Relaxed structures: SrCaN4

Hydrostatic pressure was applied to SrCaN4. The atoms and the lattice relaxed at each pressure.

SrCaN4 (C2), at 2 GPa, relaxed in r2SCAN:
{"group": "C2", "cell": {"a": 6.392, "b": 3.997, "c": 6.613, "beta": 104.01}, "sites": [["Ca", "2b", 0, 0.6081, 0.5], ["N", "4c", 0.1977, 0.1773, 0.6838], ["N", "4c", 0.2012, 0.4467, 0.2123], ["Sr", "2a", 0, 0.0029, 0]]}

SrCaN4 (C2), at 2 GPa, relaxed in PBEsol:
{"group": "C2", "cell": {"a": 6.325, "b": 3.965, "c": 6.558, "beta": 104.08}, "sites": [["Ca", "2b", 0, 0.6094, 0.5], ["N", "4c", 0.1968, 0.1786, 0.6837], ["N", "4c", 0.2009, 0.4452, 0.2121], ["Sr", "2a", 0, 0.0019, 0]]}

SrCaN4 (C2), at 4 GPa, relaxed in r2SCAN:
{"group": "C2", "cell": {"a": 6.339, "b": 3.97, "c": 6.562, "beta": 104.12}, "sites": [["Ca", "2b", 0, 0.6129, 0.5], ["N", "4c", 0.197, 0.1785, 0.6836], ["N", "4c", 0.2013, 0.445, 0.2128], ["Sr", "2a", 0, 0.9992, 0]]}

SrCaN4 (C2), at 4 GPa, relaxed in PBEsol:
{"group": "C2", "cell": {"a": 6.27, "b": 3.941, "c": 6.507, "beta": 104.2}, "sites": [["Ca", "2b", 0, 0.6142, 0.5], ["N", "4c", 0.1962, 0.1798, 0.6836], ["N", "4c", 0.2009, 0.4435, 0.2127], ["Sr", "2a", 0, 0.9982, 0]]}

SrCaN4 (C2), at 6 GPa, relaxed in r2SCAN:
{"group": "C2", "cell": {"a": 6.291, "b": 3.946, "c": 6.516, "beta": 104.18}, "sites": [["Ca", "2b", 0, 0.6169, 0.5], ["N", "4c", 0.1965, 0.1795, 0.6835], ["N", "4c", 0.2013, 0.4435, 0.2133], ["Sr", "2a", 0, 0.9961, 0]]}

SrCaN4 (C2), at 6 GPa, relaxed in PBEsol:
{"group": "C2", "cell": {"a": 6.224, "b": 3.917, "c": 6.46, "beta": 104.26}, "sites": [["Ca", "2b", 0, 0.6181, 0.5], ["N", "4c", 0.1956, 0.1809, 0.6834], ["N", "4c", 0.2009, 0.442, 0.2131], ["Sr", "2a", 0, 0.9951, 0]]}

SrCaN4 (C2), at 8 GPa, relaxed in r2SCAN:
{"group": "C2", "cell": {"a": 6.248, "b": 3.924, "c": 6.474, "beta": 104.23}, "sites": [["Ca", "2b", 0, 0.6202, 0.5], ["N", "4c", 0.196, 0.1804, 0.6834], ["N", "4c", 0.2012, 0.4423, 0.2137], ["Sr", "2a", 0, 0.9934, 0]]}

SrCaN4 (C2), at 8 GPa, relaxed in PBEsol:
{"group": "C2", "cell": {"a": 6.181, "b": 3.897, "c": 6.418, "beta": 104.31}, "sites": [["Ca", "2b", 0, 0.6214, 0.5], ["N", "4c", 0.1951, 0.1818, 0.6833], ["N", "4c", 0.2008, 0.4408, 0.2136], ["Sr", "2a", 0, 0.9924, 0]]}
